Relaxed structures: InAl3AsSb3

In InAl3AsSb3, one In atom in 4 was replaced by Zn, Cd or Hg. All runs used one cell of 32 atoms, in which the atoms and the lattice relaxed.

Zn substituting for In in InAl3AsSb3 (R3m), 1 in 4, relaxed in r2SCAN (VASP):
{"group": "R3m", "cell": {"a": 8.616, "c": 42.746}, "sites": [["Al", "3a", 0, 0, 0.2443], ["Al", "3a", 0, 0, 0.504], ["Al", "3a", 0, 0, 0.7531], ["Al", "9b", 0.0052, 0.5026, 0.7527], ["Al", "9b", 0.1669, 0.3337, 0.8371], ["Al", "9b", 0.1669, 0.3338, 0.5784], ["As", "3a", 0, 0, 0.562], ["As", "9b", 0, 0.5, 0.5615], ["In", "9b", 0.17, 0.3399, 0.3329], ["Sb", "3a", 0, 0, 0.0623], ["Sb", "3a", 0, 0, 0.3066], ["Sb", "3a", 0, 0, 0.8155], ["Sb", "9b", 0, 0.5, 0.8153], ["Sb", "9b", 0.0008, 0.5004, 0.0652], ["Sb", "9b", 0.177, 0.354, 0.6407], ["Zn", "3a", 0, 0, 0.0012]]}

Zn substituting for In in InAl3AsSb3 (R3m), 1 in 4, relaxed in PBEsol (VASP):
{"group": "R3m", "cell": {"a": 8.595, "c": 42.607}, "sites": [["Al", "3a", 0, 0, 0.247], ["Al", "3a", 0, 0, 0.4959], ["Al", "3a", 0, 0, 0.7556], ["Al", "9b", 0.0004, 0.5002, 0.4962], ["Al", "9b", 0.0005, 0.5003, 0.7549], ["Al", "9b", 0.1693, 0.3386, 0.5807], ["As", "3a", 0, 0, 0.4377], ["As", "9b", 0.1667, 0.3334, 0.7717], ["In", "9b", 0.0075, 0.5037, 0.0006], ["Sb", "3a", 0, 0, 0.1846], ["Sb", "3a", 0, 0, 0.6932], ["Sb", "3a", 0, 0, 0.9379], ["Sb", "9b", 0.0001, 0.5001, 0.1848], ["Sb", "9b", 0.0221, 0.511, 0.6925], ["Sb", "9b", 0.1671, 0.3342, 0.2683], ["Zn", "3a", 0, 0, 0.9987]]}

Cd substituting for In in InAl3AsSb3 (R3m), 1 in 4, spin-polarized, relaxed in r2SCAN (VASP):
{"group": "R3m", "cell": {"a": 8.642, "c": 43.032}, "sites": [["Al", "3a", 0, 0, 0.247], ["Al", "3a", 0, 0, 0.4959], ["Al", "3a", 0, 0, 0.7559], ["Al", "9b", 0.0002, 0.5001, 0.4964], ["Al", "9b", 0.167, 0.3339, 0.5798], ["Al", "9b", 0.1671, 0.3341, 0.0892], ["As", "3a", 0, 0, 0.4387], ["As", "9b", 0.1667, 0.3334, 0.7723], ["Cd", "3a", 0, 0, 0.9968], ["In", "9b", 0.0038, 0.5019, 0.0004], ["Sb", "3a", 0, 0, 0.1847], ["Sb", "3a", 0, 0, 0.6937], ["Sb", "3a", 0, 0, 0.9333], ["Sb", "9b", 0.0014, 0.5007, 0.1844], ["Sb", "9b", 0.0083, 0.5042, 0.694], ["Sb", "9b", 0.1669, 0.3339, 0.2682]]}

Cd substituting for In in InAl3AsSb3 (R3m), 1 in 4, spin-polarized, relaxed in PBEsol (VASP):
{"group": "R3m", "cell": {"a": 8.619, "c": 42.873}, "sites": [["Al", "3a", 0, 0, 0.2442], ["Al", "3a", 0, 0, 0.5043], ["Al", "3a", 0, 0, 0.7529], ["Al", "9b", 0.0004, 0.5002, 0.2442], ["Al", "9b", 0.1667, 0.3334, 0.0867], ["Al", "9b", 0.1668, 0.3336, 0.8369], ["As", "3a", 0, 0, 0.5617], ["As", "9b", 0.1667, 0.3333, 0.8946], ["Cd", "3a", 0, 0, 0.0034], ["In", "9b", 0.1691, 0.3382, 0.3327], ["Sb", "3a", 0, 0, 0.0667], ["Sb", "3a", 0, 0, 0.3065], ["Sb", "3a", 0, 0, 0.8152], ["Sb", "9b", 0.0004, 0.5002, 0.0648], ["Sb", "9b", 0.1675, 0.3351, 0.1489], ["Sb", "9b", 0.172, 0.3441, 0.6395]]}

Hg substituting for In in InAl3AsSb3 (R3m), 1 in 4, spin-polarized, relaxed in r2SCAN (VASP):
{"group": "R3m", "cell": {"a": 8.645, "c": 42.998}, "sites": [["Al", "3a", 0, 0, 0.247], ["Al", "3a", 0, 0, 0.4959], ["Al", "3a", 0, 0, 0.7559], ["Al", "9b", 0.0001, 0.5001, 0.4965], ["Al", "9b", 0.0006, 0.5003, 0.2466], ["Al", "9b", 0.1668, 0.3336, 0.0891], ["As", "3a", 0, 0, 0.4386], ["As", "9b", 0.1667, 0.3334, 0.7723], ["Hg", "3a", 0, 0, 0.9963], ["In", "9b", 0.003, 0.5015, 0.0005], ["Sb", "3a", 0, 0, 0.1847], ["Sb", "3a", 0, 0, 0.6938], ["Sb", "3a", 0, 0, 0.9331], ["Sb", "9b", 0.0014, 0.5007, 0.1844], ["Sb", "9b", 0.0084, 0.5042, 0.6939], ["Sb", "9b", 0.1668, 0.3335, 0.2683]]}

Hg substituting for In in InAl3AsSb3 (R3m), 1 in 4, spin-polarized, relaxed in PBEsol (VASP):
{"group": "R3m", "cell": {"a": 8.626, "c": 42.856}, "sites": [["Al", "3a", 0, 0, 0.2439], ["Al", "3a", 0, 0, 0.5043], ["Al", "3a", 0, 0, 0.753], ["Al", "9b", 0.0002, 0.5001, 0.244], ["Al", "9b", 0.1668, 0.3335, 0.8369], ["Al", "9b", 0.167, 0.3341, 0.0867], ["As", "3a", 0, 0, 0.5618], ["As", "9b", 0, 0.5, 0.5613], ["Hg", "3a", 0, 0, 0.0036], ["In", "9b", 0.1684, 0.3369, 0.3327], ["Sb", "3a", 0, 0, 0.0666], ["Sb", "3a", 0, 0, 0.3063], ["Sb", "3a", 0, 0, 0.8153], ["Sb", "9b", 0.0001, 0.5001, 0.0649], ["Sb", "9b", 0.1674, 0.3348, 0.1489], ["Sb", "9b", 0.1715, 0.343, 0.6395]]}
